Relaxed structures: ScTaO4

The amount of F in ScTaO4 was varied, by putting it in place of one O atom (next to 1 Sc and 2 Ta) in cells of 30, 12 and 6 atoms. In each cell the atoms and the lattice relaxed.

ScTaO4 (I-4m2), relaxed in LDA (Quantum ESPRESSO):
{"group": "I-4m2", "cell": {"a": 3.879, "c": 10.079}, "sites": [["O", "4e", 0, 0, 0.1935], ["O", "4f", 0, 0.5, 0.5318], ["Sc", "2d", 0, 0.5, 0.75], ["Ta", "2a", 0, 0, 0]]}

F substituting for O (next to 1 Sc and 2 Ta) in ScTaO4 (I-4m2), 5% F, relaxed in r2SCAN (VASP):
30
Lattice="1.9908 -5.9082 5.108 -1.9908 5.9082 5.108 -5.9741 -1.97 -5.108" pbc="T T T"
Sc -5.967 -0.009 -2.563
O -3.987 0.002 -1.984
O -3.946 -3.947 -1.926
O -5.931 -0.013 -0.311
O -1.975 -0.009 -0.338
Ta -4.153 -3.941 0.018
Ta -3.911 -0.008 -0.015
O -4.007 -5.901 0.323
O -3.977 -1.984 0.316
O -3.982 1.969 0.324
O -3.995 -3.946 1.986
O -3.961 -0.001 1.967
O 0 0 1.969
Sc -3.983 -1.968 2.547
Sc -0.007 -1.961 2.545
Sc -3.982 1.969 2.493
O -1.987 -1.973 3.124
O -2.028 1.977 3.182
O -4 -1.961 4.771
O -0.043 -1.957 4.797
F -3.982 1.969 4.853
Ta -2.063 -1.962 5.093
Ta -1.821 1.971 5.126
O -1.997 0.014 5.424
O -1.967 3.931 5.431
O -2.013 -1.969 7.075
O -1.979 1.976 7.094
Sc -1.991 -0.002 7.655
O 0 0 8.222
Ta 0 0 10.193

F substituting for O (next to 1 Sc and 2 Ta) in ScTaO4 (I-4m2), 5% F, relaxed in PBEsol (VASP):
30
Lattice="1.9845 -5.8961 5.0806 -1.9845 5.8961 5.0806 -5.9559 -1.9662 -5.0806" pbc="T T T"
Sc -5.953 -0.01 -2.548
O -3.977 0 -1.984
O -3.93 -3.94 -1.924
O -5.914 -0.013 -0.31
O -1.969 -0.013 -0.337
Ta -4.134 -3.933 0.021
Ta -3.903 -0.01 -0.017
O -3.999 -5.89 0.324
O -3.968 -1.98 0.314
O -3.97 1.965 0.32
O -3.978 -3.938 1.985
O -3.951 -0.002 1.963
O 0 0 1.969
Sc -3.971 -1.963 2.533
Sc -0.003 -1.956 2.532
Sc -3.97 1.965 2.467
O -1.979 -1.967 3.096
O -2.026 1.974 3.157
O -3.987 -1.954 4.743
O -0.042 -1.953 4.771
F -3.97 1.965 4.836
Ta -2.053 -1.956 5.064
Ta -1.822 1.967 5.101
O -1.988 0.014 5.395
O -1.957 3.924 5.405
O -2.005 -1.964 7.044
O -1.978 1.971 7.066
Sc -1.985 -0.003 7.614
O 0 0 8.169
Ta 0 0 10.14

F substituting for O (next to 1 Sc and 2 Ta) in ScTaO4 (I-4m2), 12.5% F, spin-polarized, relaxed in r2SCAN (VASP):
12
Lattice="-4.0383 3.9599 0 -4.0401 -3.9617 0 -2.0201 -1.9809 5.0791" pbc="T T T"
O -4.04 -1.981 0.324
O -4.039 1.979 0.329
O -4.034 -3.955 1.98
O -4.045 -0.008 1.98
Sc -4.04 -1.981 2.519
Sc -4.039 1.979 2.465
O -6.096 -1.987 3.127
O -6.022 1.984 3.127
F -8.079 -1.982 4.799
O -4.04 -1.981 4.756
Ta -5.945 -1.99 5.075
Ta -2.135 -1.973 5.075

F substituting for O (next to 1 Sc and 2 Ta) in ScTaO4 (I-4m2), 12.5% F, spin-polarized, relaxed in PBEsol (VASP):
12
Lattice="-4.0239 3.949 0 -4.0257 -3.9508 0 -2.0128 -1.9754 5.0523" pbc="T T T"
O -4.025 -1.976 0.322
O -4.024 1.974 0.325
O -8.036 0.006 1.976
O -4.038 -0.009 1.976
Sc -4.024 1.974 2.445
Sc -4.025 -1.976 2.509
O -6.076 -1.984 3.1
O -5.998 1.981 3.1
O -4.025 -1.976 4.734
F -8.05 -1.977 4.783
Ta -5.928 -1.985 5.048
Ta -2.122 -1.966 5.048

F substituting for O (next to 1 Sc and 2 Ta) in ScTaO4 (I-4m2), 25% F, spin-polarized, relaxed in r2SCAN (VASP) (doubtful):
6
Lattice="0 -3.967 0 -4.1047 0 0 2.0524 -1.9835 -5.1106" pbc="T T T"
O -2.052 -3.967 -4.769
O -2.052 -1.983 -3.1
Sc -2.052 -3.967 -2.641
O 0 -3.967 -1.966
F -2.052 -3.967 -0.292
Ta 0 -3.967 -0.009

F substituting for O (next to 1 Sc and 2 Ta) in ScTaO4 (I-4m2), 25% F, spin-polarized, relaxed in PBEsol (VASP):
6
Lattice="0 -3.961 0 -4.0839 0 0 2.0419 -1.9805 -5.0738" pbc="T T T"
O -2.042 -3.961 -4.749
O -2.042 -1.98 -3.074
Sc -2.042 -3.961 -2.634
O 0 -3.961 -1.964
F -2.042 -3.961 -0.258
Ta 0 -3.961 -0.006

F substituting for O (next to 1 Sc and 2 Ta) in ScTaO4 (I-4m2), 25% F, spin-polarized, relaxed in LDA (Quantum ESPRESSO):
6
Lattice="0 -3.92 0 -4.0274 0 0 2.0137 -1.96 -4.9845" pbc="T T T"
O -2.014 -3.92 -4.666
O -2.014 -1.96 -3.013
Sc -2.014 -3.92 -2.579
O 0 -3.92 -1.938
F -2.014 -3.92 -0.259
Ta 0 -3.92 -0.006
